PbLaSn2O6 (R32)

PbLaSn2O6 was modelled from SrLaSn2O6 (R32; itself made from SrLaFe2O6 by substitution) by replacing Sr by Pb.

Method
We optimised the atoms and lattice with plane-wave PBE in VASP, keeping the symmetry. For comparison we relaxed it with the machine-learned potential SevenNet-l3i5.

Computing times, on virtual CPUs of a shared server
Method | k-points | One run
PBE (VASP) | 7×7×7 | 3.5 min on 2 CPUs
r2SCAN (VASP) | 7×7×7 | 5.1 min on 2 CPUs
SevenNet-l3i5 | n/a | under 1 s on 1 CPU
One run is the wall time to compute the 10-atom cell from scratch, at fixed geometry with those k-points, plus any analysis of its bands, orbitals and charges, which differs between methods.

A machine-learned potential finds that this structure, once disturbed, distorts and gains at least 20 meV per atom. The density of states is a broadened average over interpolated bands, and can be 20% or more from the value at the Fermi level itself.

Properties
Method | Formation energy (eV/atom) | Volume per atom (Å³) | Density of states at E_F (states/eV per atom)
PBE | −1.856 | 14.75 | 0.14
SevenNet-l3i5 | −1.851 | 14.62 | n/a

It has no band gap in PBE, and the states at the Fermi level are mainly O p and Sn s.

Stability
At 0 K, SevenNet-l3i5 finds it unstable, with imaginary vibration at the zone centre (down to 96i cm⁻¹).

Structure
{"space_group": "R32 (No. 155, hexagonal axes)", "abc_angstrom": [5.956, 5.956, 14.405], "angles": [90, 90, 120], "sites": [["O", "9d", 0, 0.426, 0], ["O", "9e", 0, 0.6001, 0.5], ["Pb", "3a", 0, 0, 0], ["Sn", "6c", 0, 0, 0.2498], ["La", "3b", 0, 0, 0.5]]}